Relaxed structures: VWMoSi6

One point defect at a time was put into VWMoSi6: W-on-Si antisite (next to 3 Mo, 5 Si, 1 V and 1 W); Si vacancy (next to 1 Mo, 5 Si, 3 V and 1 W); C interstitial. The perfect cell has 27 atoms. Its lattice was held, and the atoms relaxed.

A neutral W-on-Si antisite (next to 3 Mo, 5 Si, 1 V and 1 W) in VWMoSi6 (Fmm2), 27-atom cell, relaxed in PBE:
27
Lattice="0 3.9267 -6.7821 0 -3.9267 -6.7821 -6.7893 3.9267 0" pbc="T T T"
W -2.26 0.011 -11.266
Si 0 1.292 -11.288
W -4.529 3.938 -11.266
Si -4.522 1.296 -11.238
Si -2.267 2.632 -11.249
V 0 -0.085 -9.117
Si 0 -2.616 -9.043
V -4.509 0.008 -9.012
Si -2.259 1.306 -8.996
Si -4.505 2.586 -9.028
V -2.281 3.934 -9.012
Si -4.53 5.232 -8.996
W 0 1.315 -7.112
Mo 0 -3.906 -6.771
Si 0 -1.307 -6.809
Si -4.521 1.292 -6.796
Si -2.268 5.219 -6.796
Si -4.516 -1.279 -6.738
Mo -2.274 -0.016 -6.742
Si -2.273 2.647 -6.738
Mo -4.515 3.911 -6.742
W 0 0.011 -4.565
Si 0 2.595 -4.584
Si -2.268 1.296 -4.456
Si -4.523 2.632 -4.467
Si 0 -1.189 -2.39
Si -2.285 2.586 -2.246

A neutral Si vacancy (next to 1 Mo, 5 Si, 3 V and 1 W) in VWMoSi6 (Fmm2), 27-atom cell, relaxed in PBE:
26
Lattice="0 3.9267 -6.7821 0 -3.9267 -6.7821 -6.7893 3.9267 0" pbc="T T T"
Mo 0 -0.03 -13.5
Si 0 -1.32 -11.271
W -2.272 0 -11.288
Si 0 1.311 -11.277
Si -2.266 2.623 -11.294
W -4.517 3.927 -11.288
Si -2.187 -1.328 -9.032
V -4.479 -0.01 -9.047
V 0 0.088 -9.047
Si -2.259 1.327 -9.035
Si -4.602 2.598 -9.032
V -2.31 3.917 -9.047
Si 0 -1.319 -6.854
Si -4.572 1.281 -6.851
Si -4.524 -1.299 -6.8
Mo -2.279 0.002 -6.787
Si 0 1.308 -6.819
Si -2.265 2.628 -6.8
Mo -4.51 3.929 -6.787
W 0 -0.03 -4.58
Si -4.523 2.623 -4.512
Si -2.215 1.282 -4.449
Si -4.574 5.209 -4.449
Si 0 -1.218 -2.258
Si -4.531 1.327 -2.253
Si -2.217 1.281 -0.069

A neutral C interstitial in VWMoSi6 (Fmm2), 27-atom cell, relaxed in PBE:
28
Lattice="0 3.9267 -6.7821 0 -3.9267 -6.7821 -6.7893 3.9267 0" pbc="T T T"
Si -0.058 1.335 -11.308
Si -2.306 2.643 -11.27
W -4.587 3.929 -11.266
C -5.862 2.697 -9.933
Si -2.283 1.302 -9.054
Si -2.301 -1.284 -9.022
V -0.06 0.1 -9.004
Si -4.314 2.604 -8.895
Mo -0.022 -3.899 -6.796
Si -4.556 -1.275 -6.804
Si -0.047 -1.271 -6.816
Mo -2.306 0.023 -6.76
Si -4.565 1.29 -6.786
Si -0.013 1.297 -6.817
Si -2.283 2.648 -6.815
Mo -4.551 3.933 -6.781
Si -0.144 2.584 -4.692
W -0.026 -0.021 -4.561
Si -2.32 1.285 -4.477
Si -4.556 2.624 -4.49
W -2.277 3.927 -4.527
Si -4.529 5.154 -4.533
Si -0.011 -1.281 -2.274
V -2.267 0.029 -2.261
Si -0.059 1.264 -2.259
V -4.532 3.921 -2.264
Si -4.52 1.367 -2.224
Si -2.296 1.315 -0.023
